Relaxed structures: USbBi

In USbBi, one Sb atom in 8 was replaced by Ge or Pb. All runs used one cell of 24 atoms, in which the atoms and the lattice relaxed.

USbBi (P4/nmm), spin-polarized, relaxed in LDA:
{"group": "P4/nmm", "origin": 2, "cell": {"a": 4.317, "c": 8.57}, "sites": [["Bi", "2a", 0.25, 0.75, 0], ["Sb", "2c", 0.25, 0.25, 0.6471], ["U", "2c", 0.25, 0.25, 0.2927]]}

Ge substituting for Sb in USbBi (P4/nmm), 1 in 8, spin-polarized, relaxed in PBEsol:
24
Lattice="4.3421 4.3421 0 4.3421 -4.3421 0 0 4.3421 -17.1356" pbc="T T T"
Bi 4.346 0 -17.105
Bi 2.171 2.175 -17.105
Bi 6.513 2.167 -17.105
Bi 4.338 4.342 -17.105
U 6.513 4.342 -14.603
U 2.171 4.342 -14.475
Sb 4.342 2.171 -14.132
Sb 4.342 6.513 -14.132
Ge 2.171 4.342 -11.552
Sb 6.513 4.342 -11.579
U 4.342 2.171 -11.126
U 4.342 6.513 -11.126
Bi 4.349 0 -8.613
Bi 2.171 2.178 -8.613
Bi 6.513 2.164 -8.613
Bi 4.335 4.342 -8.613
U 2.171 0 -6.066
U 6.513 0 -6.065
Sb 4.342 -2.171 -5.572
Sb 4.342 2.171 -5.572
Sb 2.171 0 -3.01
Sb 6.513 0 -3
U 4.342 -2.171 -2.509
U 4.342 2.171 -2.509

Ge substituting for Sb in USbBi (P4/nmm), 1 in 8, spin-polarized, relaxed in LDA:
24
Lattice="4.3047 4.3047 0 4.3047 -4.3047 0 0 4.3047 -17.0185" pbc="T T T"
Bi 4.309 0 -16.988
Bi 6.457 2.148 -16.988
Bi 2.152 2.157 -16.988
Bi 4.3 4.305 -16.988
U 6.457 4.305 -14.512
U 2.152 4.305 -14.388
Sb 4.305 2.152 -14.022
Sb 4.305 6.457 -14.022
Ge 2.152 4.305 -11.493
Sb 6.457 4.305 -11.511
U 4.305 2.152 -11.041
U 4.305 6.457 -11.041
Bi 4.311 0 -8.553
Bi 6.457 2.146 -8.553
Bi 2.152 2.159 -8.553
Bi 4.298 4.305 -8.553
U 2.152 0 -6.036
U 6.457 0 -6.033
Sb 4.305 -2.152 -5.521
Sb 4.305 2.152 -5.521
Sb 2.152 0 -3.003
Sb 6.457 0 -2.993
U 4.305 -2.152 -2.481
U 4.305 2.152 -2.481

Pb substituting for Sb in USbBi (P4/nmm), 1 in 8, spin-polarized, relaxed in PBEsol:
24
Lattice="4.3642 4.3642 0 4.3642 -4.3642 0 0 4.3642 -17.2377" pbc="T T T"
U 2.182 4.364 -14.736
U 6.546 4.364 -14.693
Sb 4.364 2.182 -14.2
Sb 4.364 6.546 -14.2
Pb 2.182 4.364 -11.622
Sb 6.546 4.364 -11.64
U 4.364 2.182 -11.142
U 4.364 6.546 -11.142
Bi 4.367 0 -8.627
Bi 2.182 2.185 -8.627
Bi 6.546 2.179 -8.627
Bi 4.361 4.364 -8.627
U 2.182 0 -6.077
U 6.546 0 -6.085
Sb 4.364 -2.182 -5.601
Sb 4.364 2.182 -5.601
Sb 2.182 0 -3.024
Sb 6.546 0 -3.028
U 4.364 -2.182 -2.539
U 4.364 2.182 -2.539
Bi 6.546 -2.18 -0.001
Bi 4.366 0 -0.001
Bi 8.727 0 -0.001
Bi 6.546 2.18 -0.001

Pb substituting for Sb in USbBi (P4/nmm), 1 in 8, spin-polarized, relaxed in LDA:
24
Lattice="4.3261 4.3261 0 4.3261 -4.3261 0 0 4.3261 -17.1133" pbc="T T T"
U 2.163 4.326 -14.635
U 6.489 4.326 -14.597
Sb 4.326 2.163 -14.086
Sb 4.326 6.489 -14.086
Pb 2.163 4.326 -11.555
Sb 6.489 4.326 -11.567
U 4.326 2.163 -11.053
U 4.326 6.489 -11.053
Bi 4.329 0 -8.564
Bi 2.163 2.166 -8.564
Bi 6.489 2.16 -8.564
Bi 4.323 4.326 -8.564
U 6.489 0 -6.05
U 2.163 0 -6.046
Sb 4.326 -2.163 -5.548
Sb 4.326 2.163 -5.548
Sb 2.163 0 -3.015
Sb 6.489 0 -3.017
U 4.326 -2.163 -2.51
U 4.326 2.163 -2.51
Bi 6.489 -2.161 0
Bi 4.328 0 0
Bi 8.65 0 0
Bi 6.489 2.161 0
